Orthorhombic Pt5RuGe2Si from first principles

Pt5RuGe2Si was modelled from Pt5PdGe2Si (Amm2; itself made from Pt2Ge by substitution) by replacing Pd by Ru.

The geometry is from PBEsol (420 eV cutoff) under symmetry constraints.

Computing times, on virtual CPUs of a shared AMD EPYC server
Method | k-points | One run
PBEsol | 9×6×6 | 83 s on 1 CPU
r2SCAN | 9×6×6 | 2.2 min on 1 CPU
One run is the wall time to compute the 9-atom cell from scratch, at fixed geometry with those k-points, plus any analysis of its bands, orbitals and charges, which differs between methods.

The resistivity is only the part that phonons cause in a perfect, ordered crystal, by the Boltzmann equation with harmonic phonons and no thermal expansion. In tests, half of 74 compounds measured 1.1 to 2 times r2SCAN's value, or 1.2 to 2.1 times PBEsol's, in part from their defects. A quarter measured more, carbides often several times as much, and a few about a third less than was computed. Spin-orbit coupling is left out, and can matter with Pt: in tests with Ta, W, Re, Ir and Pt, leaving it out put the resistivity 4 to 36% low. The mean over directions is the inverse of the mean conductivity, and is near a polycrystal's value.

Method | Formation energy (eV/atom) | Volume per atom (Å³) | Resistivity from phonons at 300 K (mean over directions), in μΩ cm | Bulk modulus (GPa)
PBEsol | −0.398 | 14.89 | 45.8 | 215

It has no band gap in PBEsol, and the states at the Fermi level are mainly Pt d and Ru d.

At 0 K, PBEsol finds no imaginary vibration in a supercell of 144 atoms.

The crystal is orthorhombic (Amm2). Its primitive cell in fractional coordinates:
a, b, c = 3.675, 6.271, 6.271 Å; α, β, γ = 111.98°, 90°, 90°
Si 0.5 0.9954 0.9954
Ge 0 0.6656 0.3672
Ge 0 0.3672 0.6656
Ru 0.5 0.6294 0.6294
Pt 0.5 0.3788 0.9587
Pt 0.5 0.9587 0.3788
Pt 0 0.0163 0.741
Pt 0 0.741 0.0163
Pt 0 0.2477 0.2477